Relaxed structures: CrSi

Films of CrSi with (001) faces were cut to different thicknesses. Each has the bulk's composition, and bare surfaces. The in-plane lattice was held at the bulk's, and all atoms relaxed.

The (001) surface of CrSi (P213), 4.6 Å film, spin-polarized, relaxed in PBE (VASP):
8
Lattice="4.593 0 0 0 4.593 0 0 0 16.332" pbc="T T F"
Si 0.623 0.498 6.791
Si 3.97 2.795 6.791
Cr 2.933 0.499 7.347
Cr 1.66 2.796 7.347
Cr 0.636 1.797 8.985
Cr 3.957 4.094 8.985
Si 2.919 1.798 9.541
Si 1.674 4.095 9.541
